Triclinic Cd8Zn4SeS7Te4 from first principles

Cd8Zn4SeS7Te4 was modelled from Cd2ZnSe2Te (Cm; itself made from CdSe by substitution) by replacing 87.5% of the Se by S in an ordered pattern.

How was it computed?
Structure relaxed by PBEsol in our DFT code. Also run on that structure: the hybrid HSE06@PBE (GPAW).

Computing times, on virtual CPUs of a shared Intel Xeon (Granite Rapids) server
Method | k-points | One run
PBEsol (our DFT code) | 3×3×2 | 5.2 min on 2 CPUs
r2SCAN (our DFT code) | 3×3×2 | 1.9 min on 2 CPUs
HSE06@PBE (GPAW) | 2×2×1 | not given
One run is the wall time to compute the 24-atom cell from scratch, at fixed geometry with those k-points, plus any analysis of its bands, orbitals and charges, which differs between methods.

Spin-orbit coupling is left out of the properties listed below, though the crystal holds Te. The formation energy's elemental references include the S8 molecule.

Where are the atoms?
The crystal is triclinic, P1 (No. 1), with a = 7.970 Å, b = 8.385 Å, c = 10.827 Å, α = 112.8°, β = 97.7°, γ = 105.3°. Its sites are Zn (0.449, 0.321, 0.4158), (0.436, 0.817, 0.4171), (0.888, 0.661, 0.3958), (0.891, 0.179, 0.3960); S (0.007, 0.322, 0.6353), (0.008, 0.818, 0.6345), (0.134, 0.179, 0.2872), (0.129, 0.673, 0.2851), (0.715, 0.345, 0.3317), (0.824, 0.672, 0.9320), (0.823, 0.172, 0.9340); Se (0.715, 0.844, 0.3313); Cd (0.194, 0.651, 0.7041), (0.189, 0.146, 0.6967), (0.103, 0.344, 0.1370), (0.097, 0.845, 0.1413), (0.591, 0.183, 0.0694), (0.586, 0.677, 0.0601), (0.791, 0.842, 0.7860), (0.789, 0.340, 0.7864); Te (0.471, 0.654, 0.5750), (0.470, 0.155, 0.5732), (0.352, 0.835, 0.9892), (0.353, 0.327, 0.9823).

What is known of its stability?
At 0 K, the machine-learned potential PET-MAD-S 1.6 finds no imaginary vibration at the zone centre. Its PBEsol energy of mixing from Cd2ZnSe2Te and Cd2ZnS2Te in the Cm structure is −3 meV/atom.

What does the calculation predict?
Method | Band gap (eV) | Formation energy (eV/atom) | Volume per atom (Å³)
PBEsol | 0.68 | −0.546 | 25.85
HSE06@PBE | 1.57 | n/a | n/a

In PBEsol the gap is direct in this ordered cell; the valence edge is mainly Te p; the conduction edge is mainly Cd s, Zn s and S s. The machine-learned potential PET-MAD-S 1.6 disagrees on the formation energy, giving −0.737 eV/atom. r2SCAN in our DFT code disagrees on the formation energy, giving −0.720 eV/atom.